Relaxed structures: GeSi2O6

A uniaxial stress strained GeSi2O6 along [010]. Positive strain is tensile. Indices refer to the conventional cell of the ordered crystal (C222). On the hexagonal axes of the simpler crystal in which Si and Ge aren't told apart, [010] is of the type <10-10>. The atoms and the rest of the lattice relaxed, so that the only stress is the imposed one.

GeSi2O6 (C222), +1% uniaxial strain along [010], relaxed in PBE (VASP):
{"group": "C222", "cell": {"a": 5.162, "b": 9.195, "c": 5.668}, "sites": [["Ge", "2b", 0, 0.5, 0], ["O", "4h", 0, 0.2178, 0.5], ["O", "8l", 0.2068, 0.3942, 0.1729], ["Si", "4k", 0.25, 0.25, 0.3351]]}

GeSi2O6 (C222), +2% uniaxial strain along [010], relaxed in PBE (VASP):
{"group": "C222", "cell": {"a": 5.157, "b": 9.286, "c": 5.637}, "sites": [["Ge", "2b", 0, 0.5, 0], ["O", "4h", 0, 0.2178, 0.5], ["O", "8l", 0.2063, 0.3933, 0.172], ["Si", "4k", 0.25, 0.25, 0.334]]}

GeSi2O6 (C222), +3% uniaxial strain along [010], relaxed in PBE (VASP):
{"group": "C222", "cell": {"a": 5.152, "b": 9.377, "c": 5.605}, "sites": [["Ge", "2b", 0, 0.5, 0], ["O", "4h", 0, 0.2179, 0.5], ["O", "8l", 0.2058, 0.3926, 0.1711], ["Si", "4k", 0.25, 0.25, 0.3329]]}

GeSi2O6 (C222), +3% uniaxial strain along [010], other dimensions held, relaxed in PBE (VASP):
{"group": "C222", "cell": {"a": 5.167, "b": 9.377, "c": 5.698}, "sites": [["Ge", "2b", 0, 0.5, 0], ["O", "4h", 0, 0.2181, 0.5], ["O", "8l", 0.2025, 0.392, 0.1724], ["Si", "4k", 0.25, 0.25, 0.3341]]}
